Relaxed structures: Pb2SnTiO6

In Pb2SnTiO6, every Ti atom was replaced by Nb or Hf. Each began in the structure of Pb2SnTiO6, and the atoms and the lattice relaxed within its symmetry.

Pb2SnHfO6 (P4/mmm), held on the lattice of Pb2SnTiO6, relaxed in PBEsol (VASP):
{"group": "P4/mmm", "cell": {"a": 4.01, "c": 7.967}, "sites": [["Hf", "1a", 0, 0, 0], ["O", "2e", 0, 0.5, 0.5], ["O", "2f", 0, 0.5, 0], ["O", "2g", 0, 0, 0.2516], ["Pb", "2h", 0.5, 0.5, 0.2518], ["Sn", "1b", 0, 0, 0.5]]}
